SbCoO3 (R3)

This crystal was derived from SbFeO3 (R3c; itself made from BiFeO3 by substitution) by replacing Fe by Co.

How was it computed?
PBE: plane-wave DFT, gave the structure

Computing times, on virtual CPUs of a shared Intel Xeon (Granite Rapids) server
Method | k-points | One run
PBE | 5×5×5 | 2.3 min on 1 CPU
One run is the wall time to compute the 10-atom cell from scratch, at fixed geometry with those k-points, plus any analysis of its bands, orbitals and charges, which differs between methods.

PBE often misses the gap of magnetic compounds like this one. Bulk SbCoO3 was computed with one antiparallel order, which can lower its symmetry. At its relaxed geometry under PBE, the parallel order ends about 65 meV per magnetic atom higher, and no other order was tried.

Where are the atoms?
Trigonal, R3 (No. 146, hexagonal axes), with a = 5.386 Å, c = 14.502 Å
O 9b (0.3481, 0.3333, 0.2134), 9b (0.0267, 0.3941, 0.0554)
Co 3a (0, 0, 0.7869), 3a (0, 0, 0.2753)
Sb 3a (0, 0, 0.4833), 3a (0, 0, 0.9941)

Co has 6 O at 2.03 to 2.27 Å; Sb has 6 O at 2.05 to 2.38 Å.

What does the calculation predict?
Method | Formation energy (eV/atom) | Volume per atom (Å³)
PBE | −0.949 | 12.14

It has no band gap in PBE. The hybrid HSEsol in a DFT program has no result, as its electronic state failed the program's own checks.